Fe3N2 (I4/mmm)

This crystal was built from Mn3N2 (I4/mmm) by replacing Mn by Fe.

How was it computed?
PBEsol: plane-wave DFT (VASP), gave the structure
r2SCAN: meta-GGA DFT (GPAW), at the PBEsol geometry
OFR2: meta-GGA DFT (VASP), at the PBEsol geometry

Computing times, on virtual CPUs of a shared Intel Xeon server
Method | k-points | One run
PBEsol (VASP) | 14×14×14 | not given
r2SCAN (GPAW) | 14×14×14 | 37 min on 8 CPUs
OFR2 (VASP) | 14×14×14 | not given
RPA@PBEsol (VASP) | n/a | not given
One run is the wall time to compute the 5-atom cell from scratch, at fixed geometry with those k-points, plus any analysis of its bands, orbitals and charges, which differs between methods. The RPA's time for a cell covers about twenty starts of its program, on the primitive cell and several k-meshes, which count as one run.

OFR2 is an orbital-free form of r2SCAN, made for metals, which takes the density's Laplacian in place of the kinetic energy density. The density of states is a broadened average over interpolated bands, and can be 20% or more from the value at the Fermi level itself. Bulk Fe3N2 was computed with parallel spins. At its relaxed geometry under PBEsol, the lower of two antiparallel starts ends about 65 meV per magnetic atom higher, and no other order was tried.

Where are the atoms?
The crystal is tetragonal (I4/mmm). Its primitive cell in POSCAR format:
Fe3N2
1.0
0 -2.7629 0
-2.7629 0 0
1.3814 -1.3814 -5.7472
N Fe
2 3
Direct
0.1614 0.8386 0.6772
0.8386 0.1614 0.3228
0 0 0
0.3389 0.6611 0.3222
0.6611 0.3389 0.6778

What does the calculation predict?
Property | Method and value
Formation energy (eV/atom) | PBEsol gives −0.057
Spin moment per atom (μB) | PBEsol gives 1.13, r2SCAN gives 1.51, OFR2 gives 1.17
Volume per atom (Å³) | PBEsol gives 8.77
Density of states at E_F (states/eV per atom) | PBEsol gives 0.84, r2SCAN gives 0.66, OFR2 gives 0.74

It has no band gap in PBEsol, and the states at the Fermi level are mainly Fe d. The machine-learned potential MACE-MPA-0 has no result, as it relaxes the crystal to another structure. PBEsol+DMFT in the program w2dynamics has no result, as it moved more charge than its fixed density allows.

What is known of its stability?
The RPA's numerical error is about 5 meV per atom in a crystal with a clear gap and 15 in one without (40 in a magnetic metal), or at times three times that, so it doesn't resolve smaller differences. Its formation energies count from magnetic elements whose own energies can be 0.1 to 0.2 eV per atom off. In RPA@PBEsol (VASP), at the PBEsol geometry and so with some strain energy, this crystal's formation energy from the elements is 0.146 eV/atom.